Relaxed structures: Bi3Se4

Biaxial strain was applied to Bi3Se4 in the (0001) plane. Positive strain is tensile. The atoms and the rest of the lattice relaxed, so that the only stress is the imposed one.

Bi3Se4 (R-3m), relaxed in r2SCAN+D3(BJ) (VASP):
{"group": "R-3m", "cell": {"a": 4.321, "c": 37.757}, "sites": [["Bi", "3a", 0, 0, 0], ["Bi", "6c", 0, 0, 0.428], ["Se", "6c", 0, 0, 0.1311], ["Se", "6c", 0, 0, 0.2905]]}

Bi3Se4 (R-3m), relaxed in rev-vdW-DF2 (VASP):
{"group": "R-3m", "cell": {"a": 4.346, "c": 37.397}, "sites": [["Bi", "3a", 0, 0, 0], ["Bi", "6c", 0, 0, 0.4292], ["Se", "6c", 0, 0, 0.1337], ["Se", "6c", 0, 0, 0.2896]]}

Bi3Se4 (R-3m), relaxed in LDA (SIESTA):
{"group": "R-3m", "cell": {"a": 4.32, "c": 35.809}, "sites": [["Bi", "3a", 0, 0, 0], ["Bi", "6c", 0, 0, 0.4311], ["Se", "6c", 0, 0, 0.1375], ["Se", "6c", 0, 0, 0.2884]]}

Bi3Se4 (R-3m), -1% biaxial strain in the (0001) plane, relaxed in r2SCAN+D3(BJ) (VASP):
{"group": "R-3m", "cell": {"a": 4.278, "c": 38.344}, "sites": [["Bi", "3a", 0, 0, 0], ["Bi", "6c", 0, 0, 0.4278], ["Se", "6c", 0, 0, 0.131], ["Se", "6c", 0, 0, 0.2905]]}

Bi3Se4 (R-3m), -1% biaxial strain in the (0001) plane, relaxed in rev-vdW-DF2 (VASP):
{"group": "R-3m", "cell": {"a": 4.303, "c": 37.987}, "sites": [["Bi", "3a", 0, 0, 0], ["Bi", "6c", 0, 0, 0.4291], ["Se", "6c", 0, 0, 0.1337], ["Se", "6c", 0, 0, 0.2896]]}

Bi3Se4 (R-3m), -1% biaxial strain in the (0001) plane, relaxed in LDA (SIESTA):
{"group": "R-3m", "cell": {"a": 4.277, "c": 36.387}, "sites": [["Bi", "3a", 0, 0, 0], ["Bi", "6c", 0, 0, 0.431], ["Se", "6c", 0, 0, 0.1376], ["Se", "6c", 0, 0, 0.2883]]}

Bi3Se4 (R-3m), -2% biaxial strain in the (0001) plane, relaxed in r2SCAN+D3(BJ) (VASP):
{"group": "R-3m", "cell": {"a": 4.235, "c": 38.926}, "sites": [["Bi", "3a", 0, 0, 0], ["Bi", "6c", 0, 0, 0.4278], ["Se", "6c", 0, 0, 0.1312], ["Se", "6c", 0, 0, 0.2904]]}

Bi3Se4 (R-3m), -2% biaxial strain in the (0001) plane, relaxed in rev-vdW-DF2 (VASP):
{"group": "R-3m", "cell": {"a": 4.259, "c": 38.602}, "sites": [["Bi", "3a", 0, 0, 0], ["Bi", "6c", 0, 0, 0.4291], ["Se", "6c", 0, 0, 0.1338], ["Se", "6c", 0, 0, 0.2895]]}

Bi3Se4 (R-3m), -2% biaxial strain in the (0001) plane, relaxed in LDA (SIESTA):
{"group": "R-3m", "cell": {"a": 4.234, "c": 36.986}, "sites": [["Bi", "3a", 0, 0, 0], ["Bi", "6c", 0, 0, 0.431], ["Se", "6c", 0, 0, 0.1378], ["Se", "6c", 0, 0, 0.2882]]}

Bi3Se4 (R-3m), -3% biaxial strain in the (0001) plane, relaxed in r2SCAN+D3(BJ) (VASP):
{"group": "R-3m", "cell": {"a": 4.192, "c": 39.546}, "sites": [["Bi", "3a", 0, 0, 0], ["Bi", "6c", 0, 0, 0.4279], ["Se", "6c", 0, 0, 0.1315], ["Se", "6c", 0, 0, 0.2902]]}

Bi3Se4 (R-3m), -3% biaxial strain in the (0001) plane, relaxed in rev-vdW-DF2 (VASP):
{"group": "R-3m", "cell": {"a": 4.216, "c": 39.253}, "sites": [["Bi", "3a", 0, 0, 0], ["Bi", "6c", 0, 0, 0.4292], ["Se", "6c", 0, 0, 0.1342], ["Se", "6c", 0, 0, 0.2893]]}

Bi3Se4 (R-3m), -3% biaxial strain in the (0001) plane, relaxed in LDA (SIESTA):
{"group": "R-3m", "cell": {"a": 4.19, "c": 37.681}, "sites": [["Bi", "3a", 0, 0, 0], ["Bi", "6c", 0, 0, 0.431], ["Se", "6c", 0, 0, 0.138], ["Se", "6c", 0, 0, 0.288]]}

Bi3Se4 (R-3m), -3% biaxial strain in the (0001) plane, other dimensions held, relaxed in r2SCAN+D3(BJ) (VASP):
{"group": "R-3m", "cell": {"a": 4.192, "c": 37.755}, "sites": [["Bi", "3a", 0, 0, 0], ["Bi", "6c", 0, 0, 0.4294], ["Se", "6c", 0, 0, 0.1344], ["Se", "6c", 0, 0, 0.2892]]}

Bi3Se4 (R-3m), -3% biaxial strain in the (0001) plane, other dimensions held, relaxed in rev-vdW-DF2 (VASP):
{"group": "R-3m", "cell": {"a": 4.216, "c": 37.389}, "sites": [["Bi", "3a", 0, 0, 0], ["Bi", "6c", 0, 0, 0.4304], ["Se", "6c", 0, 0, 0.1369], ["Se", "6c", 0, 0, 0.2884]]}

Bi3Se4 (R-3m), -3% biaxial strain in the (0001) plane, other dimensions held, relaxed in LDA (SIESTA):
{"group": "R-3m", "cell": {"a": 4.19, "c": 35.816}, "sites": [["Bi", "3a", 0, 0, 0], ["Bi", "6c", 0, 0, 0.4315], ["Se", "6c", 0, 0, 0.1394], ["Se", "6c", 0, 0, 0.2875]]}
